Relaxed structures: Pb3Sn3S2Te4

In Pb3Sn3S2Te4, every Pb atom was replaced by Mg or Hg. Each began in the structure of Pb3Sn3S2Te4, and the atoms and the lattice relaxed within its symmetry.

Pb3Sn3S2Te4 (P4mm), unstable to distortion according to a learned potential, relaxed in PBEsol (VASP):
{"group": "P4mm", "cell": {"a": 4.406, "c": 18.518}, "sites": [["Pb", "1b", 0.5, 0.5, 0.1671], ["Pb", "1b", 0.5, 0.5, 0.5143], ["Pb", "1b", 0.5, 0.5, 0.8241], ["S", "1a", 0, 0, 0.8321], ["S", "1b", 0.5, 0.5, 0.6709], ["Sn", "1a", 0, 0, 0.3309], ["Sn", "1a", 0, 0, 0.6737], ["Sn", "1a", 0, 0, 0.9821], ["Te", "1a", 0, 0, 0.1635], ["Te", "1a", 0, 0, 0.5065], ["Te", "1b", 0.5, 0.5, 0.3397], ["Te", "1b", 0.5, 0.5, 0.9951]]}

Pb3Sn3S2Te4 (P4mm), unstable to distortion according to a learned potential, relaxed in LDA (SIESTA):
{"group": "P4mm", "cell": {"a": 4.388, "c": 18.446}, "sites": [["Pb", "1b", 0.5, 0.5, 0.1679], ["Pb", "1b", 0.5, 0.5, 0.5148], ["Pb", "1b", 0.5, 0.5, 0.8249], ["S", "1a", 0, 0, 0.8297], ["S", "1b", 0.5, 0.5, 0.6705], ["Sn", "1a", 0, 0, 0.3327], ["Sn", "1a", 0, 0, 0.6756], ["Sn", "1a", 0, 0, 0.9856], ["Te", "1a", 0, 0, 0.1608], ["Te", "1a", 0, 0, 0.5037], ["Te", "1b", 0.5, 0.5, 0.3389], ["Te", "1b", 0.5, 0.5, 0.995]]}

Mg3Sn3S2Te4 (P4mm), unstable to distortion according to a learned potential, relaxed in r2SCAN (VASP):
{"group": "P4mm", "cell": {"a": 4.258, "c": 18.071}, "sites": [["Mg", "1b", 0.5, 0.5, 0.1688], ["Mg", "1b", 0.5, 0.5, 0.5332], ["Mg", "1b", 0.5, 0.5, 0.8205], ["S", "1a", 0, 0, 0.8251], ["S", "1b", 0.5, 0.5, 0.6791], ["Sn", "1a", 0, 0, 0.3355], ["Sn", "1a", 0, 0, 0.6823], ["Sn", "1a", 0, 0, 0.9858], ["Te", "1a", 0, 0, 0.1549], ["Te", "1a", 0, 0, 0.5042], ["Te", "1b", 0.5, 0.5, 0.3307], ["Te", "1b", 0.5, 0.5, 0.9799]]}

Mg3Sn3S2Te4 (P4mm), unstable to distortion according to a learned potential, relaxed in LDA (SIESTA):
{"group": "P4mm", "cell": {"a": 4.21, "c": 17.693}, "sites": [["Mg", "1b", 0.5, 0.5, 0.1673], ["Mg", "1b", 0.5, 0.5, 0.5239], ["Mg", "1b", 0.5, 0.5, 0.8215], ["S", "1a", 0, 0, 0.8289], ["S", "1b", 0.5, 0.5, 0.6766], ["Sn", "1a", 0, 0, 0.333], ["Sn", "1a", 0, 0, 0.6785], ["Sn", "1a", 0, 0, 0.9843], ["Te", "1a", 0, 0, 0.1586], ["Te", "1a", 0, 0, 0.505], ["Te", "1b", 0.5, 0.5, 0.3365], ["Te", "1b", 0.5, 0.5, 0.986]]}

Hg3Sn3S2Te4 (P4mm), unstable to distortion according to a learned potential, relaxed in r2SCAN (VASP):
{"group": "P4mm", "cell": {"a": 4.279, "c": 18.664}, "sites": [["Hg", "1b", 0.5, 0.5, 0.1613], ["Hg", "1b", 0.5, 0.5, 0.5221], ["Hg", "1b", 0.5, 0.5, 0.8245], ["S", "1a", 0, 0, 0.8258], ["S", "1b", 0.5, 0.5, 0.6885], ["Sn", "1a", 0, 0, 0.3506], ["Sn", "1a", 0, 0, 0.6905], ["Sn", "1a", 0, 0, 0.9814], ["Te", "1a", 0, 0, 0.1442], ["Te", "1a", 0, 0, 0.5081], ["Te", "1b", 0.5, 0.5, 0.3283], ["Te", "1b", 0.5, 0.5, 0.9747]]}

Hg3Sn3S2Te4 (P4mm), unstable to distortion according to a learned potential, relaxed in LDA (SIESTA):
{"group": "P4mm", "cell": {"a": 4.222, "c": 17.71}, "sites": [["Hg", "1b", 0.5, 0.5, 0.1667], ["Hg", "1b", 0.5, 0.5, 0.5151], ["Hg", "1b", 0.5, 0.5, 0.8256], ["S", "1a", 0, 0, 0.8304], ["S", "1b", 0.5, 0.5, 0.6796], ["Sn", "1a", 0, 0, 0.3325], ["Sn", "1a", 0, 0, 0.681], ["Sn", "1a", 0, 0, 0.9809], ["Te", "1a", 0, 0, 0.1572], ["Te", "1a", 0, 0, 0.5064], ["Te", "1b", 0.5, 0.5, 0.3372], ["Te", "1b", 0.5, 0.5, 0.9873]]}

Hg3Sn3S2Te4 (P4mm), held on the lattice of Pb3Sn3S2Te4, relaxed in PBEsol (VASP):
{"group": "P4mm", "cell": {"a": 4.404, "c": 18.539}, "sites": [["Hg", "1b", 0.5, 0.5, 0.1623], ["Hg", "1b", 0.5, 0.5, 0.494], ["Hg", "1b", 0.5, 0.5, 0.8314], ["S", "1a", 0, 0, 0.8355], ["S", "1b", 0.5, 0.5, 0.6987], ["Sn", "1a", 0, 0, 0.3375], ["Sn", "1a", 0, 0, 0.6979], ["Sn", "1a", 0, 0, 0.98], ["Te", "1a", 0, 0, 0.1524], ["Te", "1a", 0, 0, 0.503], ["Te", "1b", 0.5, 0.5, 0.3264], ["Te", "1b", 0.5, 0.5, 0.9808]]}

Hg3Sn3S2Te4 (P4mm), held on the lattice of Pb3Sn3S2Te4, relaxed in r2SCAN (VASP):
{"group": "P4mm", "cell": {"a": 4.466, "c": 18.913}, "sites": [["Hg", "1b", 0.5, 0.5, 0.1642], ["Hg", "1b", 0.5, 0.5, 0.4944], ["Hg", "1b", 0.5, 0.5, 0.8321], ["S", "1a", 0, 0, 0.8356], ["S", "1b", 0.5, 0.5, 0.7028], ["Sn", "1a", 0, 0, 0.3397], ["Sn", "1a", 0, 0, 0.7035], ["Sn", "1a", 0, 0, 0.9804], ["Te", "1a", 0, 0, 0.1467], ["Te", "1a", 0, 0, 0.4985], ["Te", "1b", 0.5, 0.5, 0.3246], ["Te", "1b", 0.5, 0.5, 0.9775]]}

Hg3Sn3S2Te4 (P4mm), held on the lattice of Pb3Sn3S2Te4, relaxed in LDA (SIESTA):
{"group": "P4mm", "cell": {"a": 4.387, "c": 18.458}, "sites": [["Hg", "1b", 0.5, 0.5, 0.1624], ["Hg", "1b", 0.5, 0.5, 0.493], ["Hg", "1b", 0.5, 0.5, 0.8314], ["S", "1a", 0, 0, 0.8356], ["S", "1b", 0.5, 0.5, 0.6963], ["Sn", "1a", 0, 0, 0.3363], ["Sn", "1a", 0, 0, 0.6944], ["Sn", "1a", 0, 0, 0.9811], ["Te", "1a", 0, 0, 0.1554], ["Te", "1a", 0, 0, 0.504], ["Te", "1b", 0.5, 0.5, 0.3264], ["Te", "1b", 0.5, 0.5, 0.9839]]}
